Relaxed structures: GeTe2

In GeTe2, one Ge atom in 10 was replaced by Al or Ga. All runs used one cell of 30 atoms, in which the atoms and the lattice relaxed.

GeTe2 (I-4), relaxed in PBEsol (GPAW):
{"group": "I-4", "cell": {"a": 5.807, "c": 11.172}, "sites": [["Ge", "2b", 0, 0, 0.5], ["Ge", "2c", 0, 0.5, 0.25], ["Te", "8g", 0.2143, 0.2499, 0.875]]}

Al substituting for Ge in GeTe2 (I-4), 1 in 10, relaxed in PBEsol (GPAW):
{"group": "I-4", "cell": {"a": 12.864, "c": 11.251}, "sites": [["Al", "2b", 0, 0, 0.5], ["Ge", "2d", 0, 0.5, 0.75], ["Ge", "8g", 0.0989, 0.1987, 0.2495], ["Ge", "8g", 0.1012, 0.6995, 0.0006], ["Te", "8g", 0.0316, 0.8525, 0.8712], ["Te", "8g", 0.0426, 0.3328, 0.6269], ["Te", "8g", 0.0628, 0.3625, 0.1178], ["Te", "8g", 0.0663, 0.8411, 0.3735], ["Te", "8g", 0.2344, 0.7377, 0.6178]]}

Ga substituting for Ge in GeTe2 (I-4), 1 in 10, relaxed in PBEsol (GPAW):
{"group": "I-4", "cell": {"a": 12.854, "c": 11.257}, "sites": [["Ga", "2b", 0, 0, 0.5], ["Ge", "2d", 0, 0.5, 0.75], ["Ge", "8g", 0.0979, 0.1984, 0.2492], ["Ge", "8g", 0.1009, 0.6991, 0.0005], ["Te", "8g", 0.0312, 0.8522, 0.8708], ["Te", "8g", 0.0421, 0.3328, 0.6264], ["Te", "8g", 0.0633, 0.3626, 0.1179], ["Te", "8g", 0.0676, 0.8421, 0.3722], ["Te", "8g", 0.2344, 0.7388, 0.6178]]}
